Crystal record: PtCoGe2 (P21/m)

PtCoGe2 was modelled from PtNiGe2 (P21/m; itself made from NiGe by substitution) by replacing Ni by Co.

Method
Quantum ESPRESSO relaxed the cell in PBEsol, with GBRV 1.5 ultrasoft PBEsol pseudopotentials, cutoffs of 45 Ry for the orbitals and 360 Ry for the density, and Gaussian smearing of 0.1 eV. A copy was also relaxed with the machine-learned potential MACE-MPA-0.

Computing times, on virtual CPUs of a shared server
Method | k-points | One run
PBEsol (Quantum ESPRESSO) | 7×11×7 | 2.9 min on 12 CPUs
MACE-MPA-0 | n/a | under 1 s on 1 CPU
One run is the wall time to compute the 8-atom cell from scratch, at fixed geometry with those k-points, plus any analysis of its bands, orbitals and charges, which differs between methods.

The density of states is a broadened average over interpolated bands, and can be 20% or more from the value at the Fermi level itself. The properties listed below are for a state with no moment on Co.

Structure
Monoclinic, P21/m (No. 11), with a = 5.341 Å, b = 3.546 Å, c = 6.057 Å, β = 90.4°
Co 2e (0.005, 1/4, 0.800)
Ge 2e (0.717, 1/4, 0.082), 2e (0.167, 1/4, 0.413)
Pt 2e (0.502, 1/4, 0.702)

Stability
At 0 K, MACE-MPA-0 finds no imaginary vibration in a supercell of 64 atoms.

Properties
Property | PBEsol | MACE-MPA-0
Formation energy (eV/atom) | −0.428 | −0.381
Volume per atom (Å³) | 14.34 | 15.04
Bulk modulus (GPa) | n/a | 151
Density of states at E_F (states/eV per atom) | 0.22 | n/a

It has no band gap in PBEsol.